Crystal record: CuZn2BS4 (I-4)

This crystal was modelled from CuHg2BS4 (I-4) by replacing Hg by Zn.

Method
The geometry is from HSE06 (our DFT code, 420 eV cutoff) under symmetry constraints. Values from r2SCAN (our DFT code) and vdW-DF-cx+U (VASP; U = 7 eV on Cu d, U = 7.5 eV on Zn d) follow a separate relaxation.

Computing times, on virtual CPUs of a shared AMD EPYC server
Method | k-points | One run
HSE06 (our DFT code) | 7×7×7 | 49 s on 6 CPUs
r2SCAN (our DFT code) | 7×7×7 | 74 s on 1 CPU
vdW-DF-cx+U (VASP) | 7×7×7 | not given
mBJ (VASP) | 7×7×7 | not given
HSEsol (our DFT code) | 3×3×3 | 39 s on 1 CPU
One run is the wall time to compute the 8-atom cell from scratch, at fixed geometry with those k-points, plus any analysis of its bands, orbitals and charges, which differs between methods. Semilocal runs correct the energies, forces and stresses of HSEsol (our DFT code) for a coarse k-mesh, and a single run's time leaves them out.

The formation energy's elemental references include the S8 molecule.

Structure
The crystal is tetragonal (I-4). Its primitive cell in extended XYZ format, in Å:
8
Lattice="-2.5757 5.106 -2.5757 2.5757 5.106 2.5757 2.5757 -5.106 -2.5757" pbc="T T T"
B 0 2.553 -2.576
S -1.12 3.706 -1.483
S 1.483 6.506 -1.12
S 3.696 -1.4 -1.093
S 1.093 1.4 -1.455
Cu 0 0 0
Zn 0 5.106 0
Zn 2.576 2.553 0

Zn has 4 S at 2.33 to 2.38 Å; Cu has 4 S at 2.30 Å; B has 4 S at 1.94 Å.

Properties
Property | Method and value
Band gap (eV) | HSE06 gives 3.06, r2SCAN gives 2.25, vdW-DF-cx+U gives 2.46
Formation energy (eV/atom) | HSE06 gives −0.690, r2SCAN gives −0.703
Volume per atom (Å³) | HSE06 gives 16.94, r2SCAN gives 16.68, vdW-DF-cx+U gives 16.24
Harmonic-mean electron mass (m_e) | r2SCAN gives 0.253
Harmonic-mean hole mass (m_e) | r2SCAN gives 0.55

In HSE06 the gap is direct. mBJ in the program VASP disagrees on the harmonic-mean hole mass, giving 0.95 m_e. The hybrid HSEsol in our DFT code disagrees on the harmonic-mean electron mass, giving 0.357 m_e.

Stability
At 0 K, HSE06 finds no imaginary vibration at the zone centre.